LiHAs2O6 (R32)

This crystal was modelled from LiHN2O6 (R32; itself made from LiNbO3 by substitution) by replacing N by As.

Method
PBE+D3(BJ): plane-wave DFT (VASP), gave the structure
r2SCAN: meta-GGA DFT (VASP), at the PBE+D3(BJ) geometry

Computing times, on virtual CPUs of a shared server
Method | k-points | One run
PBE+D3(BJ) (VASP) | 9×9×9 | 2.8 min on 1 CPU
r2SCAN (VASP) | 9×9×9 | 5.8 min on 2 CPUs
One run is the wall time to compute the 10-atom cell from scratch, at fixed geometry with those k-points, plus any analysis of its bands, orbitals and charges, which differs between methods.

The cell's proportions changed by 27% as it relaxed. A machine-learned potential finds that this structure, once disturbed, distorts and gains at least 134 meV per atom.

Structure
The crystal is trigonal (R32). Its primitive cell in extended XYZ format, in Å:
10
Lattice="2.3513 1.3575 4.2773 -2.3513 1.3575 4.2773 0 -2.715 4.2773" pbc="T T T"
H 0 0 6.416
Li 0 0 0
As 0 0 3.224
As 0 0 9.608
O 1.569 0 6.416
O -0.784 -1.358 6.416
O 0.612 1.358 4.277
O -1.482 -0.149 4.277
O 0.87 -1.209 4.277
O -0.784 1.358 6.416

Li has 3 O at 1.74 Å; As has 6 O at 1.82 to 1.91 Å; H has 3 O at 1.57 Å.

Properties
Method | Band gap (eV) | Formation energy (eV/atom) | Volume per atom (Å³) | Harmonic-mean electron mass (m_e)
PBE+D3(BJ) | 0.92 | −1.116 | 8.19 | 0.223
r2SCAN | 1.32 | n/a | n/a | n/a

In PBE+D3(BJ) the valence edge is mainly O p; the conduction edge is mainly O p, As s and O s. In Quantum ESPRESSO, PBE+D3(BJ) gives a band gap of 0.76 eV. Local-orbital PBE+D3 in the program CP2K disagrees on the band gap, giving 0.45 eV.